Tetragonal AgCu3Hg4 from first principles

This crystal was derived from AgCu3Zn4 (P4/mmm) by replacing Zn by Hg.

Method
We optimised the atoms and lattice with plane-wave r2SCAN in our DFT code, keeping the symmetry. For comparison we relaxed it with PBEsol (our DFT code) and the machine-learned potential PET-OMAD-S.

Computing times, on virtual CPUs of a shared AMD EPYC server
Method | k-points | One run
r2SCAN (our DFT code) | 9×9×6 | 80 s on 1 CPU
PBEsol (our DFT code) | 9×9×6 | 38 s on 1 CPU
r2SCAN+D4 (VASP) | 9×9×6 | not given
OFR2 (VASP) | 9×9×6 | not given
HSEsol (our DFT code) | 7×7×5 | 40 s on 6 CPUs
HSE06 (VASP) | 8×8×6 | not given
PET-OMAD-S | n/a | under 1 s on 1 CPU
One run is the wall time to compute the 8-atom cell from scratch, at fixed geometry with those k-points, plus any analysis of its bands, orbitals and charges, which differs between methods. HSE06 (VASP) takes its exact exchange from every second k-point along each axis.

A machine-learned potential finds that this structure, once disturbed, distorts and gains at least 6 meV per atom. The density of states is a broadened average over interpolated bands, and can be 20% or more from the value at the Fermi level itself.

Structure
The crystal is tetragonal (P4/mmm). Its primitive cell in JSON:
{"lattice_angstrom": [[0.0, 3.1714, -3.1714], [0.0, 3.1714, 3.1714], [6.7829, 0.0, 0.0]], "species": ["Cu", "Cu", "Cu", "Hg", "Hg", "Hg", "Hg", "Ag"], "fractional": [[0.0, 0.0, 0.0], [0.0, 0.0, 0.5], [0.5, 0.5, 0.0], [0.0, 0.5, 0.2372], [0.0, 0.5, 0.7628], [0.5, 0.0, 0.2372], [0.5, 0.0, 0.7628], [0.5, 0.5, 0.5]]}

Properties
Property | r2SCAN | PBEsol | PET-OMAD-S
Formation energy (eV/atom) | 0.180 | 0.113 | 0.105
Volume per atom (Å³) | 17.06 | 16.53 | 16.49
Bulk modulus (GPa) | n/a | n/a | 104
Density of states at E_F (states/eV per atom) | 0.27 | 0.27 | n/a

It has no band gap in r2SCAN. It has none in HSEsol or HSE06 either. Local-orbital PBEsol in the program SIESTA disagrees on the formation energy, giving −0.202 eV/atom. The hybrid HSE06 in our DFT code has no result, as it relaxes the parent to another structure.

Stability
At 0 K, r2SCAN finds almost no stiffness against one strain. In r2SCAN it is unstable against its elements.